Computed properties of YCO3F (P-62m)

This crystal was derived from LaCO3F (P-62m) by replacing La by Y.

Our DFT code relaxed the cell in r2SCAN, with our DFT code's soft PAW datasets, plane waves to 500 eV, Gaussian smearing of 0.02 eV. That geometry also served for the hybrid HSE06 (our DFT code). A copy was also relaxed with PBEsol (our DFT code).

Computing times, on virtual CPUs of a shared AMD EPYC server
Method | k-points | One run
r2SCAN (our DFT code) | 3×3×4 | 27 s on 1 CPU
PBEsol (our DFT code) | 3×3×4 | 16 s on 1 CPU
r2SCAN+D3(BJ)-ATM (our DFT code) | 3×3×4 | 16 s on 1 CPU
r2SCAN-L (VASP) | 3×3×4 | not given
r2SCANh (VASP) | 2×2×3 | not given
HSE06 (our DFT code) | 2×2×3 | 35 s on 1 CPU
HSE06+BSE (VASP) | 3×3×4 | not given
One run is the wall time to compute the 18-atom cell from scratch, at fixed geometry with those k-points, plus any analysis of its bands, orbitals and charges, which differs between methods. The time of a method with +BSE in its name includes its semilocal bands and screening, but not the run whose gap it borrows.

A machine-learned potential finds that this structure, once disturbed, distorts and gains at least 32 meV per atom. The formation energy's elemental references include diamond-cubic C.

The crystal is hexagonal (P-62m). Its primitive cell in POSCAR format:
YCO3F
1.0
0 3.4368 -5.9527
0 3.4368 5.9527
4.7573 0 0
C O F Y
3 9 3 3
Direct
0.6036 0 0.5
0.3964 0.3964 0.5
0 0.6036 0.5
0.4162 0 0.5
0.5838 0.5838 0.5
0 0.4162 0.5
0.6916 0 0.2642
0.3084 0.3084 0.7358
0 0.6916 0.2642
0.6916 0 0.7358
0.3084 0.3084 0.2642
0 0.6916 0.7358
0 0 0
0.3333 0.6667 0
0.6667 0.3333 0
0.3229 0 0
0.6771 0.6771 0
0 0.3229 0

Property | Method and value
Band gap (eV) | r2SCAN gives 5.30, HSE06 gives 6.62, PBEsol gives 4.61
Formation energy (eV/atom) | r2SCAN gives −2.896, PBEsol gives −2.729
Volume per atom (Å³) | r2SCAN gives 10.81, PBEsol gives 10.67
Harmonic-mean electron mass (m_e) | r2SCAN gives 1.696, PBEsol gives 1.755
Harmonic-mean hole mass (m_e) | PBEsol gives 1.99

In r2SCAN the gap is indirect; the valence edge is mainly O p; the conduction edge is mainly Y d and C p. Excitons were added by the Bethe-Salpeter equation (HSE06+BSE, in VASP), on PBEsol bands moved rigidly to the gap of HSE06. In tests, such excitons' binding energies lay up to 35% above those of published calculations. The ions are held still. In a polar crystal their screening weakens the real binding, at times severalfold if it is well under 1 eV. The equation's k-mesh and limited bands can put its refractive index 5% off, or 10% near the absorption edge. HSE06's gap is often 1 to 3 eV too narrow in a wide-gap crystal, and about 1 eV in a thin film, which puts the excitons too low by as much, and an index up to 15% too high. In HSE06+BSE, the lowest direct exciton's binding energy is 2.37 eV and the mean refractive index at 589 nm is 1.85. The binding energy counts from the smallest direct gap, and that exciton is dark or weak.

At 0 K, r2SCAN finds it unstable, with imaginary vibration at the zone centre (down to 79i cm⁻¹).